Tetragonal TlAlTe2 from first principles

TlAlTe2 was built from TlInTe2 (I4/mcm) by replacing In by Al.

Structure relaxed by r2SCAN in the program VASP. Relaxed separately: PBEsol (VASP), the machine-learned potential PET-OMAD-S and LDA (GPAW).

Computing times, on virtual CPUs of a shared Intel Xeon server
Method | k-points | One run
r2SCAN (VASP) | 4×4×4 | not given
r2SCAN (GPAW) | 4×4×4 | 3.9 min on 2 CPUs
PBEsol (VASP) | 4×4×4 | not given
LDA (GPAW) | 4×4×4 | 83 s on 2 CPUs
HSE06@PBE (GPAW) | 3×3×3 | 2.2 min on 2 CPUs
PET-OMAD-S | n/a | under 1 s on 1 CPU
One run is the wall time to compute the 8-atom cell from scratch, at fixed geometry with those k-points, plus any analysis of its bands, orbitals and charges, which differs between methods.

Spin-orbit coupling is left out of the properties listed below, though the crystal holds Te and Tl.

The crystal is tetragonal (I4/mcm). Its primitive cell in fractional coordinates:
a, b, c = 7.01, 7.01, 7.01 Å; α, β, γ = 103.82°, 103.82°, 121.49°
Al 0.75 0.25 0.5
Al 0.25 0.75 0.5
Te 0.165 0.665 0.8301
Te 0.835 0.335 0.1699
Te 0.665 0.835 0.5
Te 0.335 0.165 0.5
Tl 0.75 0.75 0
Tl 0.25 0.25 0

Al has 4 Te at 2.65 Å.

At 0 K, PBEsol finds no imaginary vibration at the zone centre.

Property | Method and value
Band gap (eV) | r2SCAN gives 0.97, PBEsol gives 0.40, LDA gives 0.24
Formation energy (eV/atom) | r2SCAN gives −0.566, PBEsol gives −0.411, PET-OMAD-S gives −0.413, LDA gives −0.403
Volume per atom (Å³) | r2SCAN gives 32.04, PBEsol gives 29.81, PET-OMAD-S gives 29.82, LDA gives 28.51
Bulk modulus (GPa) | PBEsol gives 29, PET-OMAD-S gives 26
Harmonic-mean electron mass (m_e) | r2SCAN gives 0.382, PBEsol gives 0.349
Harmonic-mean hole mass (m_e) | r2SCAN gives 0.54, PBEsol gives 0.37
Shear modulus (GPa) | PBEsol gives 17, PET-OMAD-S gives 16

In r2SCAN the gap is nearly direct; the valence edge is mainly Te p and Tl s; the conduction edge is mainly Tl p.